Crystal record: NaHgSb (P4/nmm)

NaHgSb was modelled from NaMgSb (P4/nmm) by replacing Mg by Hg.

Structure relaxed by r2SCAN in the program VASP. Relaxed separately: PBEsol (VASP) and the machine-learned potential PET-OMat-S.

Computing times, on virtual CPUs of a shared Intel Xeon server
Method | k-points | One run
r2SCAN (VASP) | 8×8×5 | not given
r2SCAN (GPAW) | 8×8×5 | 1.7 min on 8 CPUs
PBEsol (VASP) | 8×8×5 | not given
r2SCAN+rVV10 (VASP) | 8×8×5 | not given
HSE06 (VASP) | 5×5×3 | not given
PET-OMat-S | n/a | under 1 s on 1 CPU
One run is the wall time to compute the 6-atom cell from scratch, at fixed geometry with those k-points, plus any analysis of its bands, orbitals and charges, which differs between methods.

The density of states is a broadened average over interpolated bands, and can be 20% or more from the value at the Fermi level itself.

Property | Method and value
Formation energy (eV/atom) | r2SCAN gives −0.268, PBEsol gives −0.220, PET-OMat-S gives −0.170
Volume per atom (Å³) | r2SCAN gives 27.75, PBEsol gives 27.17, PET-OMat-S gives 28.73
Bulk modulus (GPa) | PBEsol gives 30, PET-OMat-S gives 23
Density of states at E_F (states/eV per atom) | r2SCAN gives 0.23, PBEsol gives 0.26

It has no band gap in r2SCAN.

At 0 K, PET-OMat-S finds no imaginary vibration in a supercell of 48 atoms.

{"space_group": "P4/nmm (No. 129, origin choice 1)", "abc_angstrom": [4.741, 4.741, 7.406], "angles": [90, 90, 90], "sites": [["Na", "2c", 0.5, 0, 0.3236], ["Hg", "2a", 0, 0, 0], ["Sb", "2c", 0, 0.5, 0.2447]]}